Relaxed structures: KTlCl4

Biaxial strain was applied to KTlCl4 in the (100) plane. Positive strain is tensile. The atoms and the rest of the lattice relaxed, so that the only stress is the imposed one.

KTlCl4 (I41/a), relaxed in HSE06 (VASP):
{"group": "I4_1/a", "origin": 2, "cell": {"a": 7.021, "c": 15.704}, "sites": [["Cl", "16f", 0.1598, 0.4966, 0.7086], ["K", "4a", 0, 0.25, 0.125], ["Tl", "4b", 0, 0.25, 0.625]]}

KTlCl4 (I41/a), relaxed in r2SCAN (VASP):
{"group": "I4_1/a", "origin": 2, "cell": {"a": 6.955, "c": 15.174}, "sites": [["Cl", "16f", 0.1694, 0.4957, 0.2123], ["K", "4b", 0, 0.25, 0.625], ["Tl", "4a", 0, 0.25, 0.125]]}

KTlCl4 (I41/a), +1.5% biaxial strain in the (100) plane, relaxed in HSE06 (VASP):
{"group": "C2/c", "cell": {"a": 9.905, "b": 15.942, "c": 6.927, "beta": 133.99}, "sites": [["Cl", "8f", 0.1581, 0.292, 0.1585], ["Cl", "8f", 0.2445, 0.4571, 0.6535], ["K", "4e", 0, 0.1252, 0.75], ["Tl", "4e", 0, 0.375, 0.25]]}

KTlCl4 (I41/a), +1.5% biaxial strain in the (100) plane, relaxed in PBEsol (VASP):
{"group": "C2/c", "cell": {"a": 9.731, "b": 15.352, "c": 6.811, "beta": 133.86}, "sites": [["Cl", "8f", 0.1678, 0.2877, 0.1692], ["Cl", "8f", 0.2429, 0.4616, 0.6628], ["K", "4e", 0, 0.1247, 0.75], ["Tl", "4e", 0, 0.3755, 0.25]]}

KTlCl4 (I41/a), +1.5% biaxial strain in the (100) plane, relaxed in r2SCAN (VASP):
{"group": "C2/c", "cell": {"a": 9.792, "b": 15.405, "c": 6.853, "beta": 133.87}, "sites": [["Cl", "8f", 0.1666, 0.2882, 0.1673], ["Cl", "8f", 0.2437, 0.461, 0.6622], ["K", "4e", 0, 0.1246, 0.75], ["Tl", "4e", 0, 0.3754, 0.25]]}

KTlCl4 (I41/a), +3% biaxial strain in the (100) plane, relaxed in HSE06 (VASP):
{"group": "C2/c", "cell": {"a": 9.892, "b": 16.177, "c": 6.835, "beta": 133.02}, "sites": [["Cl", "8f", 0.1566, 0.2926, 0.1543], ["Cl", "8f", 0.2424, 0.4554, 0.6512], ["K", "4e", 0, 0.1261, 0.75], ["Tl", "4e", 0, 0.3751, 0.25]]}

KTlCl4 (I41/a), +3% biaxial strain in the (100) plane, relaxed in PBEsol (VASP):
{"group": "C2/c", "cell": {"a": 9.693, "b": 15.579, "c": 6.711, "beta": 132.73}, "sites": [["Cl", "8f", 0.1657, 0.2884, 0.1634], ["Cl", "8f", 0.2409, 0.46, 0.6602], ["K", "4e", 0, 0.1248, 0.75], ["Tl", "4e", 0, 0.3757, 0.25]]}

KTlCl4 (I41/a), +3% biaxial strain in the (100) plane, relaxed in r2SCAN (VASP):
{"group": "C2/c", "cell": {"a": 9.762, "b": 15.633, "c": 6.758, "beta": 132.79}, "sites": [["Cl", "8f", 0.1644, 0.2889, 0.1619], ["Cl", "8f", 0.2416, 0.4595, 0.6596], ["K", "4e", 0, 0.1246, 0.75], ["Tl", "4e", 0, 0.3757, 0.25]]}

KTlCl4 (I41/a), +4.5% biaxial strain in the (100) plane, relaxed in HSE06 (VASP):
{"group": "C2/c", "cell": {"a": 9.892, "b": 16.413, "c": 6.744, "beta": 132.12}, "sites": [["Cl", "8f", 0.1556, 0.293, 0.1512], ["Cl", "8f", 0.24, 0.4535, 0.6497], ["K", "4e", 0, 0.1278, 0.75], ["Tl", "4e", 0, 0.3749, 0.25]]}

KTlCl4 (I41/a), +4.5% biaxial strain in the (100) plane, relaxed in PBEsol (VASP):
{"group": "C2/c", "cell": {"a": 9.672, "b": 15.806, "c": 6.617, "beta": 131.69}, "sites": [["Cl", "8f", 0.1638, 0.2893, 0.1583], ["Cl", "8f", 0.2389, 0.4584, 0.6583], ["K", "4e", 0, 0.1256, 0.75], ["Tl", "4e", 0, 0.3761, 0.25]]}

KTlCl4 (I41/a), +4.5% biaxial strain in the (100) plane, relaxed in r2SCAN (VASP):
{"group": "C2/c", "cell": {"a": 9.746, "b": 15.861, "c": 6.668, "beta": 131.79}, "sites": [["Cl", "8f", 0.1626, 0.2897, 0.1573], ["Cl", "8f", 0.2396, 0.458, 0.6575], ["K", "4e", 0, 0.1251, 0.75], ["Tl", "4e", 0, 0.376, 0.25]]}

KTlCl4 (I41/a), +4.5% biaxial strain in the (100) plane, other dimensions held, relaxed in HSE06 (VASP):
{"group": "C2/c", "cell": {"a": 10.156, "b": 16.413, "c": 7.022, "beta": 133.74}, "sites": [["Cl", "8f", 0.152, 0.2055, 0.6499], ["Cl", "8f", 0.2408, 0.0463, 0.3347], ["K", "4e", 0, 0.3722, 0.75], ["Tl", "4e", 0, 0.125, 0.25]]}

KTlCl4 (I41/a), +4.5% biaxial strain in the (100) plane, other dimensions held, relaxed in PBEsol (VASP):
{"group": "C2/c", "cell": {"a": 10.0, "b": 15.806, "c": 6.914, "beta": 133.74}, "sites": [["Cl", "8f", 0.1609, 0.209, 0.6581], ["Cl", "8f", 0.24, 0.0414, 0.324], ["K", "4e", 0, 0.3735, 0.75], ["Tl", "4e", 0, 0.1244, 0.25]]}

KTlCl4 (I41/a), +4.5% biaxial strain in the (100) plane, other dimensions held, relaxed in r2SCAN (VASP):
{"group": "C2/c", "cell": {"a": 10.061, "b": 15.861, "c": 6.956, "beta": 133.74}, "sites": [["Cl", "8f", 0.1601, 0.2087, 0.6575], ["Cl", "8f", 0.2403, 0.0417, 0.3252], ["K", "4e", 0, 0.3739, 0.75], ["Tl", "4e", 0, 0.1245, 0.25]]}
